Relaxed structures: TiHfPTe2

In a sheet of TiHfPTe2, every Ti atom was replaced by V or Mn. Each began in the structure of TiHfPTe2, and the atoms and the in-plane lattice relaxed within its symmetry.

A sheet of VHfPTe2, relaxed in PBE (GPAW):
10
Lattice="0 -6.4163 0 3.6787 0 0 0 0 19.5009" pbc="T T F"
Te 0 -4.145 6.502
Te 1.839 -1.22 6.687
Hf 1.839 -5.323 8.359
V 0 -2.22 8.56
P 1.839 -3.208 9.75
P 0 0 9.75
V 0 -4.197 10.941
Hf 1.839 -1.093 11.142
Te 1.839 -5.196 12.814
Te 0 -2.271 12.999

A sheet of MnHfPTe2, spin-polarized, relaxed in PBE (GPAW):
10
Lattice="0 -6.485 0 3.7122 0 0 0 0 19.5069" pbc="T T F"
Te 0 -4.207 6.515
Te 1.856 -1.163 6.593
Hf 1.856 -5.377 8.378
Mn 0 -2.149 8.369
P 1.856 -3.243 9.753
P 0 0 9.753
Mn 0 -4.336 11.138
Hf 1.856 -1.108 11.129
Te 1.856 -5.322 12.914
Te 0 -2.278 12.992
